Relaxed structures: Pt3S4Se2

Biaxial strain was applied to Pt3S4Se2 in the (0001) plane. Positive strain is tensile. The atoms and the rest of the lattice relaxed, so that the only stress is the imposed one.

Pt3S4Se2 (P-3m1), -1.5% biaxial strain in the (0001) plane, relaxed in rVV10:
{"group": "P-3m1", "cell": {"a": 3.631, "c": 15.774}, "sites": [["Pt", "1a", 0, 0, 0], ["Pt", "2c", 0, 0, 0.318], ["S", "2d", "1/3", "2/3", 0.0786], ["S", "2d", "1/3", "2/3", 0.7618], ["Se", "2d", "1/3", "2/3", 0.4072]]}

Pt3S4Se2 (P-3m1), +1.5% biaxial strain in the (0001) plane, relaxed in rVV10:
{"group": "P-3m1", "cell": {"a": 3.741, "c": 14.962}, "sites": [["Pt", "1a", 0, 0, 0], ["Pt", "2c", 0, 0, 0.3204], ["S", "2d", "1/3", "2/3", 0.0791], ["S", "2d", "1/3", "2/3", 0.7604], ["Se", "2d", "1/3", "2/3", 0.4097]]}

Pt3S4Se2 (P-3m1), +3% biaxial strain in the (0001) plane, relaxed in rVV10:
{"group": "P-3m1", "cell": {"a": 3.796, "c": 14.588}, "sites": [["Pt", "1a", 0, 0, 0], ["Pt", "2c", 0, 0, 0.3216], ["S", "2d", "1/3", "2/3", 0.0794], ["S", "2d", "1/3", "2/3", 0.7597], ["Se", "2d", "1/3", "2/3", 0.4111]]}

Pt3S4Se2 (P-3m1), +3% biaxial strain in the (0001) plane, other dimensions held, relaxed in rVV10:
{"group": "P-3m1", "cell": {"a": 3.796, "c": 15.35}, "sites": [["Pt", "1a", 0, 0, 0], ["Pt", "2c", 0, 0, 0.3201], ["S", "2d", "1/3", "2/3", 0.0759], ["S", "2d", "1/3", "2/3", 0.7576], ["Se", "2d", "1/3", "2/3", 0.4057]]}
